Relaxed structures: La4OsRhFe2Si8

Biaxial strain was applied to La4OsRhFe2Si8 in the (001) plane. Positive strain is tensile. Indices refer to the conventional cell of the ordered crystal (Cm). The atoms and the rest of the lattice relaxed, so that the only stress is the imposed one.

La4OsRhFe2Si8 (Cm), relaxed in optPBE-vdW (VASP):
{"group": "Cm", "cell": {"a": 8.51, "b": 8.245, "c": 8.902, "beta": 103.81}, "sites": [["Fe", "4b", 0.0725, 0.2501, 0.29], ["La", "2a", 0.1437, 0, 0.5792], ["La", "2a", 0.1454, 0.5, 0.5787], ["La", "4b", 0.2501, 0.25, 0.9996], ["Os", "2a", 0.3224, 0.5, 0.2897], ["Rh", "2a", 0.322, 0, 0.2881], ["Si", "2a", 0.039, 0, 0.1624], ["Si", "2a", 0.0422, 0.5, 0.1624], ["Si", "2a", 0.4664, 0.5, 0.8648], ["Si", "2a", 0.4666, 0, 0.8638], ["Si", "4b", 0.3547, 0.2497, 0.4189], ["Si", "4b", 0.4286, 0.2498, 0.7161]]}

La4OsRhFe2Si8 (Cm), +0.5% biaxial strain in the (001) plane, relaxed in r2SCAN (VASP):
{"group": "Cm", "cell": {"a": 8.507, "b": 8.227, "c": 8.816, "beta": 103.95}, "sites": [["Fe", "4b", 0.0724, 0.2501, 0.2896], ["La", "2a", 0.1434, 0, 0.5785], ["La", "2a", 0.1455, 0.5, 0.5779], ["La", "4b", 0.2503, 0.2501, 0.0006], ["Os", "2a", 0.3224, 0.5, 0.2899], ["Rh", "2a", 0.3221, 0, 0.2886], ["Si", "2a", 0.0392, 0, 0.1641], ["Si", "2a", 0.0427, 0.5, 0.164], ["Si", "2a", 0.4661, 0.5, 0.8641], ["Si", "2a", 0.4662, 0, 0.863], ["Si", "4b", 0.3543, 0.2499, 0.4173], ["Si", "4b", 0.4289, 0.2498, 0.7166]]}

La4OsRhFe2Si8 (Cm), +0.5% biaxial strain in the (001) plane, relaxed in PBEsol (VASP):
{"group": "Cm", "cell": {"a": 8.406, "b": 8.174, "c": 8.738, "beta": 103.91}, "sites": [["Fe", "4b", 0.0725, 0.2501, 0.2901], ["La", "2a", 0.1435, 0, 0.579], ["La", "2a", 0.1456, 0.5, 0.5783], ["La", "4b", 0.2501, 0.2503, 0], ["Os", "2a", 0.3224, 0.5, 0.2897], ["Rh", "2a", 0.322, 0, 0.2881], ["Si", "2a", 0.0393, 0, 0.1613], ["Si", "2a", 0.0413, 0.5, 0.1612], ["Si", "2a", 0.4663, 0.5, 0.8646], ["Si", "2a", 0.4664, 0, 0.8638], ["Si", "4b", 0.355, 0.2493, 0.4198], ["Si", "4b", 0.4287, 0.2498, 0.7163]]}

La4OsRhFe2Si8 (Cm), +0.5% biaxial strain in the (001) plane, relaxed in optPBE-vdW (VASP):
{"group": "Cm", "cell": {"a": 8.553, "b": 8.286, "c": 8.869, "beta": 103.94}, "sites": [["Fe", "4b", 0.0725, 0.2501, 0.2899], ["La", "2a", 0.1437, 0, 0.5791], ["La", "2a", 0.1454, 0.5, 0.5785], ["La", "4b", 0.2501, 0.2501, 0.9998], ["Os", "2a", 0.3224, 0.5, 0.2898], ["Rh", "2a", 0.322, 0, 0.2883], ["Si", "2a", 0.0389, 0, 0.1625], ["Si", "2a", 0.0423, 0.5, 0.1624], ["Si", "2a", 0.4664, 0.5, 0.8646], ["Si", "2a", 0.4665, 0, 0.8636], ["Si", "4b", 0.3547, 0.2498, 0.4188], ["Si", "4b", 0.4287, 0.2498, 0.7162]]}

La4OsRhFe2Si8 (Cm), +1% biaxial strain in the (001) plane, relaxed in r2SCAN (VASP):
{"group": "Cm", "cell": {"a": 8.549, "b": 8.268, "c": 8.785, "beta": 104.07}, "sites": [["Fe", "4b", 0.0723, 0.2501, 0.2895], ["La", "2a", 0.1434, 0, 0.5784], ["La", "2a", 0.1455, 0.5, 0.5778], ["La", "4b", 0.2504, 0.2501, 0.0008], ["Os", "2a", 0.3224, 0.5, 0.29], ["Rh", "2a", 0.3221, 0, 0.2887], ["Si", "2a", 0.0391, 0, 0.164], ["Si", "2a", 0.0429, 0.5, 0.1639], ["Si", "2a", 0.4661, 0.5, 0.8639], ["Si", "2a", 0.4662, 0, 0.8628], ["Si", "4b", 0.3543, 0.25, 0.4173], ["Si", "4b", 0.4289, 0.2498, 0.7168]]}

La4OsRhFe2Si8 (Cm), +1% biaxial strain in the (001) plane, relaxed in PBEsol (VASP):
{"group": "Cm", "cell": {"a": 8.448, "b": 8.215, "c": 8.708, "beta": 104.03}, "sites": [["Fe", "4b", 0.0725, 0.2501, 0.29], ["La", "2a", 0.1435, 0, 0.5789], ["La", "2a", 0.1456, 0.5, 0.5782], ["La", "4b", 0.2502, 0.2504, 0.0002], ["Os", "2a", 0.3224, 0.5, 0.2897], ["Rh", "2a", 0.322, 0, 0.2882], ["Si", "2a", 0.0392, 0, 0.1615], ["Si", "2a", 0.0415, 0.5, 0.1614], ["Si", "2a", 0.4663, 0.5, 0.8644], ["Si", "2a", 0.4664, 0, 0.8635], ["Si", "4b", 0.3549, 0.2494, 0.4196], ["Si", "4b", 0.4288, 0.2498, 0.7165]]}

La4OsRhFe2Si8 (Cm), +1% biaxial strain in the (001) plane, relaxed in optPBE-vdW (VASP):
{"group": "Cm", "cell": {"a": 8.596, "b": 8.327, "c": 8.838, "beta": 104.06}, "sites": [["Fe", "4b", 0.0724, 0.2501, 0.2897], ["La", "2a", 0.1436, 0, 0.579], ["La", "2a", 0.1454, 0.5, 0.5784], ["La", "4b", 0.2502, 0.25, 0], ["Os", "2a", 0.3224, 0.5, 0.2899], ["Rh", "2a", 0.3221, 0, 0.2884], ["Si", "2a", 0.0388, 0, 0.1625], ["Si", "2a", 0.0424, 0.5, 0.1624], ["Si", "2a", 0.4664, 0.5, 0.8644], ["Si", "2a", 0.4664, 0, 0.8634], ["Si", "4b", 0.3547, 0.2499, 0.4188], ["Si", "4b", 0.4287, 0.2498, 0.7164]]}

La4OsRhFe2Si8 (Cm), +1.5% biaxial strain in the (001) plane, relaxed in r2SCAN (VASP):
{"group": "Cm", "cell": {"a": 8.591, "b": 8.309, "c": 8.755, "beta": 104.19}, "sites": [["Fe", "4b", 0.0723, 0.2501, 0.2893], ["La", "2a", 0.1434, 0, 0.5783], ["La", "2a", 0.1456, 0.5, 0.5777], ["La", "4b", 0.2504, 0.2502, 0.001], ["Os", "2a", 0.3225, 0.5, 0.2901], ["Rh", "2a", 0.3222, 0, 0.2889], ["Si", "2a", 0.0389, 0, 0.164], ["Si", "2a", 0.043, 0.5, 0.1639], ["Si", "2a", 0.466, 0, 0.8626], ["Si", "2a", 0.4661, 0.5, 0.8637], ["Si", "4b", 0.3543, 0.2501, 0.4173], ["Si", "4b", 0.429, 0.2498, 0.717]]}

La4OsRhFe2Si8 (Cm), +1.5% biaxial strain in the (001) plane, relaxed in PBEsol (VASP):
{"group": "Cm", "cell": {"a": 8.49, "b": 8.255, "c": 8.68, "beta": 104.15}, "sites": [["Fe", "4b", 0.0725, 0.2501, 0.2898], ["La", "2a", 0.1435, 0, 0.5788], ["La", "2a", 0.1456, 0.5, 0.578], ["La", "4b", 0.2502, 0.2504, 0.0004], ["Os", "2a", 0.3224, 0.5, 0.2898], ["Rh", "2a", 0.3221, 0, 0.2883], ["Si", "2a", 0.0391, 0, 0.1617], ["Si", "2a", 0.0416, 0.5, 0.1615], ["Si", "2a", 0.4662, 0.5, 0.8642], ["Si", "2a", 0.4663, 0, 0.8632], ["Si", "4b", 0.3549, 0.2496, 0.4195], ["Si", "4b", 0.4289, 0.2498, 0.7167]]}

La4OsRhFe2Si8 (Cm), +1.5% biaxial strain in the (001) plane, relaxed in optPBE-vdW (VASP):
{"group": "Cm", "cell": {"a": 8.638, "b": 8.368, "c": 8.806, "beta": 104.18}, "sites": [["Fe", "4b", 0.0724, 0.2501, 0.2896], ["La", "2a", 0.1436, 0, 0.5789], ["La", "2a", 0.1454, 0.5, 0.5784], ["La", "4b", 0.2502, 0.2501, 0.0002], ["Os", "2a", 0.3224, 0.5, 0.29], ["Rh", "2a", 0.3221, 0, 0.2885], ["Si", "2a", 0.0386, 0, 0.1625], ["Si", "2a", 0.0426, 0.5, 0.1624], ["Si", "2a", 0.4662, 0, 0.8631], ["Si", "2a", 0.4663, 0.5, 0.8642], ["Si", "4b", 0.3547, 0.25, 0.4188], ["Si", "4b", 0.4288, 0.2498, 0.7167]]}

La4OsRhFe2Si8 (Cm), +1.5% biaxial strain in the (001) plane, other dimensions held, relaxed in r2SCAN (VASP):
{"group": "Cm", "cell": {"a": 8.591, "b": 8.309, "c": 8.856, "beta": 104.02}, "sites": [["Fe", "4b", 0.0723, 0.2501, 0.2893], ["La", "2a", 0.1433, 0, 0.578], ["La", "2a", 0.1455, 0.5, 0.5775], ["La", "4b", 0.2504, 0.2502, 0.0012], ["Os", "2a", 0.3225, 0.5, 0.2901], ["Rh", "2a", 0.3222, 0, 0.2889], ["Si", "2a", 0.0392, 0, 0.1654], ["Si", "2a", 0.0434, 0.5, 0.1653], ["Si", "2a", 0.466, 0, 0.8628], ["Si", "2a", 0.4661, 0.5, 0.8639], ["Si", "4b", 0.354, 0.2501, 0.416], ["Si", "4b", 0.429, 0.2498, 0.7168]]}

La4OsRhFe2Si8 (Cm), +1.5% biaxial strain in the (001) plane, other dimensions held, relaxed in PBEsol (VASP):
{"group": "Cm", "cell": {"a": 8.49, "b": 8.255, "c": 8.776, "beta": 103.99}, "sites": [["Fe", "4b", 0.0725, 0.2501, 0.2898], ["La", "2a", 0.1433, 0, 0.5785], ["La", "2a", 0.1456, 0.5, 0.5778], ["La", "4b", 0.2503, 0.2504, 0.0005], ["Os", "2a", 0.3224, 0.5, 0.2898], ["Rh", "2a", 0.3221, 0, 0.2884], ["Si", "2a", 0.0393, 0, 0.1627], ["Si", "2a", 0.0419, 0.5, 0.1626], ["Si", "2a", 0.4664, 0.5, 0.8646], ["Si", "2a", 0.4664, 0, 0.8636], ["Si", "4b", 0.3546, 0.2496, 0.4185], ["Si", "4b", 0.4288, 0.2498, 0.7164]]}

La4OsRhFe2Si8 (Cm), +1.5% biaxial strain in the (001) plane, other dimensions held, relaxed in optPBE-vdW (VASP):
{"group": "Cm", "cell": {"a": 8.638, "b": 8.368, "c": 8.909, "beta": 104.01}, "sites": [["Fe", "4b", 0.0724, 0.2501, 0.2895], ["La", "2a", 0.1435, 0, 0.5786], ["La", "2a", 0.1454, 0.5, 0.5781], ["La", "4b", 0.2503, 0.2501, 0.0005], ["Os", "2a", 0.3225, 0.5, 0.29], ["Rh", "2a", 0.3221, 0, 0.2886], ["Si", "2a", 0.0389, 0, 0.1638], ["Si", "2a", 0.0429, 0.5, 0.1638], ["Si", "2a", 0.4663, 0, 0.8635], ["Si", "2a", 0.4664, 0.5, 0.8645], ["Si", "4b", 0.3544, 0.2501, 0.4175], ["Si", "4b", 0.4287, 0.2498, 0.7163]]}
